Relaxed structures: V3Mo

Films of V3Mo with (001) faces were cut to different thicknesses. Each has the bulk's composition, and bare surfaces. Indices refer to the conventional cell of the ordered crystal (Cmcm). On the cubic axes of the simpler crystal in which V and Mo aren't told apart, (001) is of the type {110}. The in-plane lattice was held at the bulk's, and all atoms relaxed.

V3Mo (Cmcm), relaxed in PBEsol:
{"group": "Cmcm", "cell": {"a": 5.996, "b": 8.405, "c": 4.282}, "sites": [["Mo", "4c", 0, 0.3713, 0.25], ["V", "4c", 0, 0.1197, 0.75], ["V", "8g", 0.2498, 0.1244, 0.25]]}

V3Mo (Cmcm), relaxed in r2SCAN+D3(BJ):
{"group": "Cmcm", "cell": {"a": 6.009, "b": 8.411, "c": 4.287}, "sites": [["Mo", "4c", 0, 0.3708, 0.25], ["V", "4c", 0, 0.1185, 0.75], ["V", "8g", 0.2496, 0.3757, 0.75]]}

The (001) surface of V3Mo (Cmcm), 4.3 Å film, relaxed in r2SCAN:
8
Lattice="5.2051 0.0008 0 -1.6931 4.9221 0 0 0 15.141" pbc="T T F"
Mo 2.616 1.848 6.501
V 0.008 1.85 6.614
V 1.765 4.313 6.614
V -0.838 4.312 6.671
V 1.747 0.61 8.527
V 4.35 0.611 8.47
V 3.504 3.073 8.527
Mo 0.896 3.075 8.64

The (001) surface of V3Mo (Cmcm), 4.3 Å film, relaxed in PBEsol:
8
Lattice="5.1625 0.0001 0 -1.6799 4.8816 0 0 0 15.141" pbc="T T F"
Mo 2.595 1.832 6.521
V 0.008 1.833 6.618
V 1.752 4.278 6.618
V -0.828 4.274 6.659
V 1.73 0.604 8.523
V 4.311 0.608 8.482
V 3.475 3.049 8.523
Mo 0.888 3.05 8.62

The (001) surface of V3Mo (Cmcm), 4.3 Å film, relaxed in r2SCAN+D3(BJ):
8
Lattice="5.1687 0.0035 0 -1.6787 4.8885 0 0 0 15.141" pbc="T T F"
Mo 2.599 1.837 6.485
V 0.007 1.829 6.6
V 1.763 4.29 6.6
V -0.828 4.281 6.65
V 1.727 0.602 8.541
V 4.318 0.611 8.491
V 3.483 3.063 8.541
Mo 0.891 3.055 8.656

The (001) surface of V3Mo (Cmcm), 6.4 Å film, relaxed in r2SCAN:
12
Lattice="5.2051 0.0008 0 -1.6931 4.9221 0 0 0 17.2821" pbc="T T F"
Mo 2.638 1.832 6.491
V 0.007 1.836 6.574
V -0.851 4.321 6.555
V 1.778 4.318 6.574
V 1.743 0.62 8.641
V 4.357 0.606 8.641
Mo 0.881 3.085 8.641
V 3.493 3.073 8.641
V 0.007 1.836 10.708
V -0.851 4.321 10.727
V 1.778 4.318 10.708
Mo 2.638 1.832 10.791

The (001) surface of V3Mo (Cmcm), 6.4 Å film, relaxed in PBEsol:
12
Lattice="5.1625 0.0001 0 -1.6799 4.8816 0 0 0 17.2821" pbc="T T F"
Mo 2.612 1.82 6.509
V 0.009 1.82 6.586
V -0.843 4.285 6.568
V 1.765 4.281 6.586
V 1.726 0.612 8.641
V 4.319 0.602 8.641
Mo 0.876 3.058 8.641
V 3.466 3.051 8.641
V 0.009 1.82 10.697
V -0.843 4.285 10.714
V 1.765 4.281 10.697
Mo 2.612 1.82 10.773

The (001) surface of V3Mo (Cmcm), 6.4 Å film, relaxed in r2SCAN+D3(BJ):
12
Lattice="5.1687 0.0035 0 -1.6787 4.8885 0 0 0 17.2821" pbc="T T F"
Mo 2.62 1.822 6.478
V -0.841 4.291 6.542
V 0.009 1.826 6.564
V 1.767 4.289 6.564
V 1.729 0.616 8.641
V 4.326 0.605 8.641
Mo 0.877 3.065 8.641
V 3.47 3.056 8.641
V 0.009 1.826 10.718
V -0.841 4.291 10.74
V 1.767 4.289 10.718
Mo 2.62 1.822 10.804

The (001) surface of V3Mo (Cmcm), 8.6 Å film, relaxed in r2SCAN:
16
Lattice="5.2051 0.0008 0 -1.6931 4.9221 0 0 0 19.4231" pbc="T T F"
Mo 2.633 1.836 6.526
V 0.007 1.836 6.616
V -0.858 4.327 6.602
V 1.778 4.319 6.616
V 1.739 0.621 8.627
V 4.364 0.601 8.619
Mo 0.874 3.091 8.643
V 3.491 3.077 8.627
V 0.021 1.846 10.796
Mo 2.638 1.832 10.78
V -0.852 4.322 10.804
V 1.773 4.302 10.796
V 1.734 0.604 12.807
V 4.37 0.596 12.821
V 3.505 3.087 12.807
Mo 0.879 3.087 12.897

The (001) surface of V3Mo (Cmcm), 8.6 Å film, relaxed in PBEsol:
16
Lattice="5.1625 0.0001 0 -1.6799 4.8816 0 0 0 19.4231" pbc="T T F"
Mo 2.608 1.822 6.544
V 0.007 1.821 6.625
V -0.847 4.288 6.609
V 1.763 4.282 6.625
V 1.722 0.612 8.634
V 4.326 0.597 8.627
Mo 0.869 3.064 8.648
V 3.464 3.054 8.634
V 0.018 1.827 10.789
Mo 2.614 1.818 10.775
V -0.843 4.284 10.796
V 1.761 4.27 10.789
V 1.72 0.6 12.798
V 4.33 0.594 12.814
V 3.475 3.061 12.798
Mo 0.874 3.059 12.879

The (001) surface of V3Mo (Cmcm), 8.6 Å film, relaxed in r2SCAN+D3(BJ):
16
Lattice="5.1687 0.0035 0 -1.6787 4.8885 0 0 0 19.4231" pbc="T T F"
Mo 2.615 1.826 6.514
V 0.01 1.825 6.603
V -0.848 4.296 6.585
V 1.768 4.289 6.603
V 1.726 0.616 8.632
V 4.334 0.599 8.622
Mo 0.87 3.07 8.643
V 3.469 3.059 8.632
V 0.021 1.833 10.792
Mo 2.62 1.822 10.78
V -0.844 4.293 10.801
V 1.764 4.276 10.792
V 1.722 0.603 12.82
V 4.339 0.596 12.838
V 3.48 3.067 12.82
Mo 0.875 3.066 12.909
